Relaxed structures: SnSiO4

In SnSiO4, every Sn atom was replaced by Ge or Hf. Each began in the structure of SnSiO4, and the atoms and the lattice relaxed within its symmetry.

GeSiO4 (I41md), relaxed in PBE (Quantum ESPRESSO):
{"group": "I4_1md", "cell": {"a": 6.173, "c": 5.6}, "sites": [["Ge", "4a", 0, 0, 0.7499], ["O", "8b", 0, 0.3064, 0.2622], ["O", "8b", 0, 0.3092, 0.7375], ["Si", "4a", 0, 0, 0.2508]]}

HfSiO4 (I41md), unstable to distortion according to a learned potential, relaxed in PBE (Quantum ESPRESSO) (doubtful):
{"group": "I4_1md", "cell": {"a": 6.471, "c": 6.014}, "sites": [["Hf", "4a", 0, 0, 0.7507], ["O", "8b", 0, 0.3106, 0.2814], ["O", "8b", 0, 0.3127, 0.715], ["Si", "4a", 0, 0, 0.2566]]}

GeSiO4 (I41md), held on the lattice of SnSiO4, relaxed in PBE (Quantum ESPRESSO):
{"group": "I4_1md", "cell": {"a": 6.467, "c": 5.936}, "sites": [["Ge", "4a", 0, 0, 0.7494], ["O", "8b", 0, 0.313, 0.2636], ["O", "8b", 0, 0.3144, 0.7362], ["Si", "4a", 0, 0, 0.251]]}
